Relaxed structures: Y2SiO5

Biaxial strain was applied to Y2SiO5 in the (010) plane. Positive strain is tensile. The atoms and the rest of the lattice relaxed, so that the only stress is the imposed one.

Y2SiO5 (C2/c), +0.5% biaxial strain in the (010) plane, relaxed in r2SCAN (VASP):
{"group": "C2/c", "cell": {"a": 14.512, "b": 6.725, "c": 10.478, "beta": 122.2}, "sites": [["O", "8f", 0.0174, 0.0955, 0.897], ["O", "8f", 0.09, 0.4956, 0.1408], ["O", "8f", 0.1196, 0.2136, 0.322], ["O", "8f", 0.2018, 0.4311, 0.9359], ["O", "8f", 0.2039, 0.148, 0.6765], ["Si", "8f", 0.1817, 0.4087, 0.3068], ["Y", "8f", 0.0373, 0.2445, 0.4664], ["Y", "8f", 0.1415, 0.1228, 0.8357]]}

Y2SiO5 (C2/c), +0.5% biaxial strain in the (010) plane, relaxed in PBEsol (VASP):
{"group": "C2/c", "cell": {"a": 14.486, "b": 6.692, "c": 10.413, "beta": 122.21}, "sites": [["O", "8f", 0.0174, 0.0957, 0.8971], ["O", "8f", 0.0893, 0.4971, 0.1399], ["O", "8f", 0.1187, 0.2116, 0.321], ["O", "8f", 0.2021, 0.4308, 0.9383], ["O", "8f", 0.2026, 0.1487, 0.6757], ["Si", "8f", 0.1822, 0.4085, 0.3073], ["Y", "8f", 0.0366, 0.2439, 0.4651], ["Y", "8f", 0.1407, 0.1244, 0.8351]]}

Y2SiO5 (C2/c), +1% biaxial strain in the (010) plane, relaxed in r2SCAN (VASP):
{"group": "C2/c", "cell": {"a": 14.585, "b": 6.709, "c": 10.53, "beta": 122.2}, "sites": [["O", "8f", 0.017, 0.0954, 0.8965], ["O", "8f", 0.0901, 0.4937, 0.1406], ["O", "8f", 0.1202, 0.2139, 0.3234], ["O", "8f", 0.2028, 0.4305, 0.9349], ["O", "8f", 0.2042, 0.149, 0.6777], ["Si", "8f", 0.182, 0.408, 0.3063], ["Y", "8f", 0.038, 0.2444, 0.4675], ["Y", "8f", 0.1414, 0.1224, 0.836]]}

Y2SiO5 (C2/c), +1% biaxial strain in the (010) plane, relaxed in PBEsol (VASP):
{"group": "C2/c", "cell": {"a": 14.559, "b": 6.678, "c": 10.465, "beta": 122.21}, "sites": [["O", "8f", 0.0169, 0.0957, 0.8966], ["O", "8f", 0.0895, 0.4947, 0.1393], ["O", "8f", 0.1192, 0.2121, 0.3225], ["O", "8f", 0.2029, 0.1498, 0.677], ["O", "8f", 0.2033, 0.4301, 0.937], ["Si", "8f", 0.1825, 0.4078, 0.3066], ["Y", "8f", 0.0372, 0.2438, 0.4662], ["Y", "8f", 0.1406, 0.1238, 0.8355]]}

Y2SiO5 (C2/c), +1.5% biaxial strain in the (010) plane, relaxed in r2SCAN (VASP):
{"group": "C2/c", "cell": {"a": 14.657, "b": 6.693, "c": 10.582, "beta": 122.2}, "sites": [["O", "8f", 0.0165, 0.0953, 0.8959], ["O", "8f", 0.0902, 0.4917, 0.1405], ["O", "8f", 0.1209, 0.2142, 0.3252], ["O", "8f", 0.2039, 0.4299, 0.9339], ["O", "8f", 0.2046, 0.1499, 0.6789], ["Si", "8f", 0.1822, 0.4073, 0.306], ["Y", "8f", 0.0387, 0.2442, 0.4687], ["Y", "8f", 0.1413, 0.122, 0.8363]]}

Y2SiO5 (C2/c), +1.5% biaxial strain in the (010) plane, relaxed in PBEsol (VASP):
{"group": "C2/c", "cell": {"a": 14.631, "b": 6.662, "c": 10.516, "beta": 122.21}, "sites": [["O", "8f", 0.0165, 0.0956, 0.8961], ["O", "8f", 0.0897, 0.4927, 0.1391], ["O", "8f", 0.1198, 0.2125, 0.3241], ["O", "8f", 0.2032, 0.1508, 0.6781], ["O", "8f", 0.2044, 0.4295, 0.9359], ["Si", "8f", 0.1828, 0.4071, 0.3061], ["Y", "8f", 0.0379, 0.2436, 0.4673], ["Y", "8f", 0.1406, 0.1234, 0.8359]]}

Y2SiO5 (C2/c), +1.5% biaxial strain in the (010) plane, other dimensions held, relaxed in r2SCAN (VASP):
{"group": "C2/c", "cell": {"a": 14.657, "b": 6.74, "c": 10.582, "beta": 122.2}, "sites": [["O", "8f", 0.0161, 0.0942, 0.8953], ["O", "8f", 0.0906, 0.4894, 0.1389], ["O", "8f", 0.1215, 0.2159, 0.3261], ["O", "8f", 0.2037, 0.4279, 0.9317], ["O", "8f", 0.2043, 0.1497, 0.6788], ["Si", "8f", 0.1823, 0.4079, 0.3054], ["Y", "8f", 0.0385, 0.2442, 0.4693], ["Y", "8f", 0.1418, 0.1195, 0.8373]]}

Y2SiO5 (C2/c), +1.5% biaxial strain in the (010) plane, other dimensions held, relaxed in PBEsol (VASP):
{"group": "C2/c", "cell": {"a": 14.631, "b": 6.708, "c": 10.516, "beta": 122.21}, "sites": [["O", "8f", 0.0161, 0.0945, 0.8954], ["O", "8f", 0.0901, 0.4902, 0.1374], ["O", "8f", 0.1205, 0.2142, 0.3251], ["O", "8f", 0.2029, 0.1507, 0.6781], ["O", "8f", 0.2043, 0.4274, 0.9336], ["Si", "8f", 0.1828, 0.4077, 0.3055], ["Y", "8f", 0.0377, 0.2436, 0.468], ["Y", "8f", 0.1411, 0.1209, 0.8369]]}
